Relaxed structures: Ga3As2Sb

In Ga3As2Sb, one Sb atom in 6 (site 1 of 2) was replaced by Sn, Te or Bi. All runs used one cell of 36 atoms, in which the atoms and the lattice relaxed.

Sn substituting for Sb (site 1 of 2) in Ga3As2Sb (P3m1), 1 in 6, spin-polarized, relaxed in PBE (GPAW):
{"group": "P31m", "cell": {"a": 7.226, "c": 20.672}, "sites": [["As", "1a", 0, 0, 0.6179], ["As", "2b", "1/3", "2/3", 0.6179], ["As", "3c", 0, 0.333, 0.9581], ["As", "3c", 0, 0.333, 0.4582], ["As", "3c", 0, 0.6651, 0.2983], ["Ga", "1a", 0, 0, 0.4966], ["Ga", "1a", 0, 0, 0.999], ["Ga", "2b", "1/3", "2/3", 0.4964], ["Ga", "2b", "1/3", "2/3", 0.9973], ["Ga", "3c", 0, 0.3323, 0.3368], ["Ga", "3c", 0, 0.3348, 0.8383], ["Ga", "3c", 0, 0.6668, 0.6562], ["Ga", "3c", 0, 0.6718, 0.1778], ["Sb", "2b", "1/3", "2/3", 0.128], ["Sb", "3c", 0, 0.6677, 0.7866], ["Sn", "1a", 0, 0, 0.1264]]}

Te substituting for Sb (site 1 of 2) in Ga3As2Sb (P3m1), 1 in 6, relaxed in PBE (GPAW):
{"group": "P31m", "cell": {"a": 7.302, "c": 20.452}, "sites": [["As", "1a", 0, 0, 0.6193], ["As", "2b", "1/3", "2/3", 0.6193], ["As", "3c", 0, 0.3337, 0.4596], ["As", "3c", 0, 0.3355, 0.9582], ["As", "3c", 0, 0.6684, 0.3007], ["Ga", "1a", 0, 0, 0.4964], ["Ga", "1a", 0, 0, 0.9894], ["Ga", "2b", "1/3", "2/3", 0.4966], ["Ga", "2b", "1/3", "2/3", 0.9945], ["Ga", "3c", 0, 0.3332, 0.8351], ["Ga", "3c", 0, 0.3345, 0.3377], ["Ga", "3c", 0, 0.6574, 0.18], ["Ga", "3c", 0, 0.6666, 0.6554], ["Sb", "2b", "1/3", "2/3", 0.1267], ["Sb", "3c", 0, 0.6666, 0.7876], ["Te", "1a", 0, 0, 0.1279]]}

Bi substituting for Sb (site 1 of 2) in Ga3As2Sb (P3m1), 1 in 6, relaxed in PBE (GPAW):
{"group": "P31m", "cell": {"a": 7.268, "c": 20.584}, "sites": [["As", "1a", 0, 0, 0.6187], ["As", "2b", "1/3", "2/3", 0.6187], ["As", "3c", 0, 0.333, 0.4593], ["As", "3c", 0, 0.3345, 0.9569], ["As", "3c", 0, 0.6659, 0.2997], ["Bi", "1a", 0, 0, 0.1268], ["Ga", "1a", 0, 0, 0.4971], ["Ga", "1a", 0, 0, 0.9931], ["Ga", "2b", "1/3", "2/3", 0.497], ["Ga", "2b", "1/3", "2/3", 0.9958], ["Ga", "3c", 0, 0.3332, 0.338], ["Ga", "3c", 0, 0.3343, 0.8356], ["Ga", "3c", 0, 0.6603, 0.179], ["Ga", "3c", 0, 0.6668, 0.6566], ["Sb", "2b", "1/3", "2/3", 0.1272], ["Sb", "3c", 0, 0.6674, 0.7873]]}
